Crystal record: Gd2CuGa3 (P63/mmc)

The starting structure is that of Sc2RuAl3 (P63/mmc), with Sc replaced by Gd, Al replaced by Ga, and Ru replaced by Cu.

Method
VASP relaxed the atoms and the lattice in PBE+U, with PBE PAW potentials (Cu, Ga_d, Gd), a 520 eV cutoff, Gaussian smearing of 0.1 eV, U = 6 eV on Gd f and 6×6×3 k-points along the computed cell's own vectors. The spins are collinear and spin–orbit coupling is left out, so no moment has an orbital part. An atom's moment is the part within a sphere round it, so the atoms' moments needn't add up to the cell's. In a test, a search of spin orders like the one below ended with antiparallel spins for three in four known antiferromagnets, and with parallel ones for seven in eight ferromagnets.

Computing times, on virtual CPUs of a shared server
Method | k-points | Work | Runs | Total CPU time
PBE+U (VASP) | 6×6×3 | 1 cell of 12 atoms, relaxed | 5 | 13 h
A total includes any relaxation, mostly from another method's geometry, and further runs for band edges, spin states, other properties or references, whose cells and meshes can differ.

The PBE+U formation energy is against the pure elements, each relaxed by the same method, and has no fitted corrections. In a test on known compounds, such values lay typically 0.05 eV per atom from measured enthalpies, and over 0.18 in one case of ten. It doesn't show whether the crystal is stable against other compounds.

Structure
The crystal is hexagonal (P63/mmc). Its 12-atom cell in JSON:
{"lattice_angstrom": [[5.5992, 0.0, 0.0], [-2.7996, 4.8491, 0.0], [0.0, 0.0, 8.6343]], "species": ["Cu", "Cu", "Ga", "Ga", "Ga", "Ga", "Ga", "Ga", "Gd", "Gd", "Gd", "Gd"], "fractional": [[0.0, 0.0, 0.5], [0.0, 0.0, 0.0], [0.8326, 0.6653, 0.25], [0.1674, 0.8326, 0.75], [0.6653, 0.8326, 0.75], [0.3347, 0.1674, 0.25], [0.8326, 0.1674, 0.25], [0.1674, 0.3347, 0.75], [0.3333, 0.6667, 0.0659], [0.6667, 0.3333, 0.5659], [0.3333, 0.6667, 0.4341], [0.6667, 0.3333, 0.9341]]}

Spin moments in μB, in the same order of atoms:
PBE+U: 0.02 0.02 −0.01 −0.01 −0.01 −0.01 −0.01 −0.01 7.05 7.05 7.05 7.05

Results
Net spin moment of the 12-atom cell: PBE+U gives 30.22 μB
Formation energy: PBE+U gives −0.475 eV/atom
Volume: PBE+U gives 19.54 Å³ per atom

In PBE+U the state given has parallel spins, and no gap or one of under 0.1 eV. Its spins started with sizes of 7 μB on Gd. The crystal was first relaxed from a start with parallel spins, and two other patterns of signs were then tried at that geometry. The first state is the one given. The nearest other had antiparallel spins that cancel, and lay 12 meV per atom of Gd above it. An order that wasn't tried may lie lower. The relaxation kept the symmetry of the atoms and their starting spins. Any distortions of under 0.02 Å were then averaged out.